Trigonal BaMg2P2O8 from first principles

The starting structure is a calculated one from the Open Quantum Materials Database.

HSE06: hybrid DFT (our DFT code), gave the structure
HISS+SOC: hybrid DFT (our DFT code), relaxed for itself
SevenNet-l3i5: machine-learned potential, relaxed for itself
PBEsol: plane-wave DFT (our DFT code), relaxed for itself

Computing times, on virtual CPUs of a shared AMD EPYC server
Method | k-points | One run
HSE06 (our DFT code) | 6×6×6 | 72 s on 4 CPUs
HSE06 (VASP) | 3×3×3 | not given
PBEsol (our DFT code) | 6×6×6 | 45 s on 1 CPU
r2SCAN (our DFT code) | 6×6×6 | 57 s on 1 CPU
rMS-RPBEl (VASP) | 6×6×6 | not given
r2SCAN+D3(BJ) (VASP) | 6×6×6 | not given
HISS+SOC (our DFT code) | 3×3×3 | 90 s on 6 CPUs
G0W0@HSE06 (VASP) | 2×2×2 | not given
evGW0@r2SCAN (VASP) | 2×2×2 | not given
SevenNet-l3i5 | n/a | under 1 s on 1 CPU
One run is the wall time to compute the 13-atom cell from scratch, at fixed geometry with those k-points, plus any analysis of its bands, orbitals and charges, which differs between methods. Semilocal runs correct the energies, forces and stresses of HSE06 (VASP) and HISS+SOC (our DFT code) for a coarse k-mesh, and a single run's time leaves them out.

The formation energy's elemental references include orthorhombic P. HISS is a doubly range-separated hybrid on PBE, with exact exchange only at middle range.

Property | Method and value
Formation energy (eV/atom) | HSE06 gives −2.842, SevenNet-l3i5 gives −2.726, PBEsol gives −2.795
Mean static permittivity | PBEsol gives 9.9
Bulk modulus (GPa) | HISS+SOC gives 76, SevenNet-l3i5 gives 70, PBEsol gives 73
Long-wavelength refractive index | PBEsol gives 1.71
Shear modulus (GPa) | HISS+SOC gives 55, SevenNet-l3i5 gives 48, PBEsol gives 52

At 0 K, PBEsol finds no imaginary vibration at the zone centre.

data_BaMg2P2O8
_symmetry_space_group_name_H-M 'R-3'
_symmetry_Int_Tables_number 148
_cell_length_a 4.846
_cell_length_b 4.846
_cell_length_c 23.479
_cell_angle_alpha 90
_cell_angle_beta 90
_cell_angle_gamma 120
loop_
_atom_site_label
_atom_site_fract_x
_atom_site_fract_y
_atom_site_fract_z
O1 0 0 0.3633
O2 0.0365 0.3588 0.1163
Mg1 0 0 0.1701
P1 0 0 0.4278
Ba1 0 0 0

Mg has 6 O at 2.05 to 2.08 Å.